Relaxed structures: BeZnTe2

In BeZnTe2, a fraction x of the Be atoms was replaced by Cd. Every composition used one cell of 8 atoms with 2 of these sites, and the atoms and the lattice relaxed.

BeCdZn2Te4 (Cm), relaxed in PBEsol:
{"group": "Cm", "cell": {"a": 14.237, "b": 4.269, "c": 7.426, "beta": 99.78}, "sites": [["Be", "2a", 0.2561, 0, 0.7619], ["Cd", "2a", 0.0024, 0.5, 0.5116], ["Te", "2a", 0.0645, 0.5, 0.1804], ["Te", "2a", 0.0837, 0, 0.7158], ["Te", "2a", 0.3044, 0, 0.4568], ["Te", "2a", 0.3127, 0.5, 0.9286], ["Zn", "2a", 0.2516, 0.5, 0.2516], ["Zn", "2a", 0.5, 0.5, 0.0008]]}
